Relaxed structures: LuNiSb

One point defect at a time was put into LuNiSb: Ni vacancy; O interstitial. The perfect cell has 24 atoms. Its lattice was held, and the atoms relaxed.

A neutral Ni vacancy in LuNiSb (F-43m), 24-atom cell, relaxed in PBE (VASP):
{"group": "F-43m", "cell": {"a": 12.558}, "sites": [["Lu", "16e", 0.126, 0.126, 0.374], ["Lu", "16e", 0.1312, 0.1312, 0.8688], ["Ni", "4c", 0.25, 0.25, 0.25], ["Ni", "24f", 0, 0, 0.2473], ["Sb", "16e", 0.1223, 0.1223, 0.6223], ["Sb", "16e", 0.1233, 0.1233, 0.1233]]}

A neutral O interstitial in LuNiSb (F-43m), 24-atom cell, relaxed in r2SCAN (VASP):
25
Lattice="0 6.2333 6.2333 6.2333 0 6.2333 6.2333 6.2333 0" pbc="T T T"
Sb 6.212 6.242 0.044
Lu 2.973 3.113 3.106
Sb 9.306 6.242 3.138
Sb 6.137 3.087 3.213
Lu 6.177 6.121 3.173
Sb 5.919 9.058 3.431
Ni 4.61 4.66 4.74
Ni 7.702 7.759 4.76
Lu 9.367 6.284 6.217
Sb 6.194 6.233 6.279
Lu 3.084 6.256 6.266
Sb 9.327 9.357 6.256
Lu 6.244 3.113 6.377
Lu 6.248 9.357 6.371
Ni 7.86 4.957 7.723
Ni 4.622 7.803 7.843
Ni 7.763 10.936 7.82
Ni 10.823 7.759 7.881
O 7.355 3.155 8.229
Lu 9.212 9.357 9.335
Sb 9.304 6.233 9.389
Lu 6.218 6.257 9.366
Ni 10.94 10.893 10.876
Ni 7.74 7.803 10.961
Sb 9.429 9.38 12.388

A neutral O interstitial in LuNiSb (F-43m), 24-atom cell, relaxed in PBE (VASP):
25
Lattice="0 6.2792 6.2792 6.2792 0 6.2792 6.2792 6.2792 0" pbc="T T T"
Sb 6.256 6.289 0.044
Lu 2.996 3.136 3.132
Sb 6.183 3.115 3.236
Lu 6.224 6.171 3.195
Sb 9.375 6.289 3.163
Sb 5.961 9.128 3.457
Ni 4.644 4.699 4.775
Ni 7.761 7.817 4.797
Lu 3.106 6.304 6.313
Sb 6.237 6.281 6.325
Lu 9.432 6.326 6.266
Sb 9.395 9.426 6.303
Lu 6.287 3.136 6.423
Lu 6.294 9.427 6.419
Ni 7.905 4.984 7.793
Ni 10.901 7.817 7.937
Ni 4.656 7.863 7.9
Ni 7.821 11.02 7.877
O 7.431 3.145 8.267
Lu 6.263 6.307 9.435
Lu 9.279 9.427 9.404
Sb 9.373 6.281 9.462
Ni 7.798 7.863 11.042
Ni 11.017 10.983 10.96
Sb 9.502 9.445 12.475
